Crystal record: Ba3As2P4N8O6 (P-1)

Ba3As2P4N8O6 was modelled from Ba3P6N8O6 (P-3) by replacing 33.3% of the P by As in an ordered pattern.

HSE06: hybrid DFT (our DFT code), gave the structure
r2SCAN: meta-GGA DFT (our DFT code), relaxed for itself
DD-RSH-CAM+SOC: dielectric-dependent hybrid DFT (our DFT code), at the HSE06 geometry

Computing times, on virtual CPUs of a shared AMD EPYC server
Method | k-points | One run
HSE06 (our DFT code) | 3×3×3 | 66 s on 2 CPUs
r2SCAN (our DFT code) | 3×3×3 | 58 s on 1 CPU
SCAN (VASP) | 3×3×3 | not given
MGGAC (VASP) | 3×3×3 | not given
DD-RSH-CAM+SOC (our DFT code) | 2×2×2 | 2.7 min on 4 CPUs
One run is the wall time to compute the 23-atom cell from scratch, at fixed geometry with those k-points, plus any analysis of its bands, orbitals and charges, which differs between methods. One run of DD-RSH-CAM+SOC (our DFT code) leaves out the run for its permittivity. Semilocal runs correct the energies, forces and stresses of HSE06 (our DFT code) for a coarse k-mesh, and a single run's time leaves them out.

The formation energy's elemental references include orthorhombic P. DD-RSH-CAM is a range-separated dielectric-dependent hybrid on PBE, with full exact exchange at short range and a share 1/ε∞ at long range. Its range is here the published mean, and isn't fitted. By the cell's electronic permittivity in r2SCAN, 1/ε∞ is 27.2%. The HSE06 k-mesh is coarse, which can put its gap about 0.05 eV off.

Triclinic, P-1 (No. 2), with a = 6.429 Å, b = 7.482 Å, c = 7.521 Å, α = 61.1°, β = 89.0°, γ = 89.8°
N 2i (0.427, 0.320, 0.339), 2i (0.590, 0.029, 0.670), 2i (0.383, 0.331, 0.685), 2i (0.604, 0.296, 0.035)
O 2i (0.177, 0.073, 0.630), 2i (0.157, 0.636, 0.296), 2i (0.188, 0.275, 0.089)
P 2i (0.390, 0.174, 0.597), 2i (0.402, 0.213, 0.183)
As 2i (0.397, 0.601, 0.227)
Ba 1a (0, 0, 0), 2i (0.113, 0.673, 0.658)

As has 3 N at 1.73 to 1.86 and 1 O at 1.68 Å; P has 3 N at 1.60 to 1.72 and 1 O at 1.52 Å.

Property | HSE06 | r2SCAN | DD-RSH-CAM+SOC
Band gap (eV) | 5.35 | 4.30 | 6.79
Formation energy (eV/atom) | −1.414 | −1.519 | n/a
Volume per atom (Å³) | 13.76 | 13.72 | n/a
Harmonic-mean electron mass (m_e) | n/a | 0.689 | n/a

In HSE06 the gap is direct.

At 0 K, HSE06 finds no imaginary vibration at the zone centre.